Computed properties of BaPbMnO4 (I4mm)

BaPbMnO4 was modelled from SrCaMnO4 (I4mm) by replacing Sr by Ba, then replacing Ca by Pb.

VASP relaxed the cell in r2SCAN, with PBE PAW potentials (O, Mn_pv, Ba_sv_GW, Pb_d), a 520 eV cutoff, Gaussian smearing of 0.02 eV. That geometry also served for the hybrid HSE06 (VASP). A copy was also relaxed with PBEsol (VASP).

Computing times, on virtual CPUs of a shared AMD EPYC server
Method | k-points | One run
r2SCAN (VASP) | 5×5×5 | not given
r2SCAN (GPAW) | 5×5×5 | 16 min on 8 CPUs
PBEsol (VASP) | 5×5×5 | not given
mBJ (VASP) | 5×5×5 | not given
ωB97X (VASP) | 3×3×3 | not given
HSE06 (VASP) | 3×3×3 | not given
PBEsol+DMFT (w2dynamics) | 10×10×10 | not given
One run is the wall time to compute the 14-atom cell from scratch, at fixed geometry with those k-points, plus any analysis of its bands, orbitals and charges, which differs between methods. DMFT's k-points and times are for primitive cells, which can have fewer atoms, and one run covers its bands and all the iterations of its loop.

A machine-learned potential finds that this structure, once disturbed, distorts and gains at least 6 meV per atom. Spin-orbit coupling is left out of the properties listed below, though the crystal holds Pb. The formation energy's elemental references include antiferromagnetic fcc Mn. Bulk BaPbMnO4 was computed with one antiparallel order, which can lower its symmetry. At its relaxed geometry under PBEsol, the parallel order ends about 70 meV per magnetic atom higher, and no other order was tried.

Tetragonal, I4mm (No. 107), with a = 3.856 Å, c = 13.314 Å
O 2a (0, 0, 0.4929), 2a (0, 0, 0.2072), 4b (0, 1/2, 0.3475)
Pb 2a (0, 0, 0.7195)
Mn 2a (0, 0, 0.3517)
Ba 2a (0, 0, 0.0056)

Property | r2SCAN | HSE06 | PBEsol
Band gap (eV) | 0.28 | 1.10 | 0.16
Formation energy (eV/atom) | −2.139 | n/a | −1.956
Volume per atom (Å³) | 14.14 | n/a | 13.71

In GPAW, r2SCAN gives a band gap of 0.39 eV. ωB97X typically makes a semiconductor's gap 4.2 eV too wide. The hybrid ωB97X in the program VASP disagrees on the band gap, giving 5.52 eV. Dynamical mean-field theory (PBEsol+DMFT in w2dynamics; U = 6.8 eV and J = 0.76 eV on Mn d; a static U of 8 eV on O p) describes the paramagnet at 600 K. Such results depend on U and J, and a gap is typically 0.6 eV off. The paramagnet is an insulator, whose states are 27% Mn d just below the gap and 81% just above. It has a gap of about 0.8 eV and unscreened d moments of up to 2.9 μB.

At 0 K, the machine-learned potential PET-OMat-S finds it unstable, with imaginary vibration at the zone centre (down to 71i cm⁻¹).